Relaxed structures: IrPtGeSi

Films of IrPtGeSi were cut with (010) or (110) faces. Each has the bulk's composition, and bare surfaces. Indices refer to the conventional cell of the ordered crystal (Pmc21). The in-plane lattice was held at the bulk's, and all atoms relaxed.

The (110) surface of IrPtGeSi (Pmc21), 9.3 Å film, relaxed in PBEsol:
24
Lattice="5.4928 0 0 0 7.0769 0 0 0 21.3493" pbc="T T F"
Ge 4.514 0.151 6.527
Si 3.739 3.643 6.899
Ir 0.045 2.184 7.465
Ir 2.783 1.605 7.643
Pt 2.741 5.773 7.597
Pt 5.432 5.171 7.79
Si 1.003 0.19 8.434
Ge 1.705 3.64 8.572
Ge 4.4 1.958 9.574
Si 3.78 5.416 9.736
Pt 2.811 0.382 10.649
Ir 0.004 3.943 10.565
Pt 0.065 7.013 10.7
Ir 2.751 3.452 10.784
Si 1.034 1.978 11.613
Ge 1.654 5.437 11.775
Ge 4.452 3.755 12.778
Si 3.749 0.128 12.915
Pt 2.685 2.224 13.56
Ir 0.036 5.79 13.706
Pt 5.487 1.622 13.752
Ir 2.791 5.211 13.884
Si 0.993 3.751 14.45
Ge 1.768 0.167 14.822
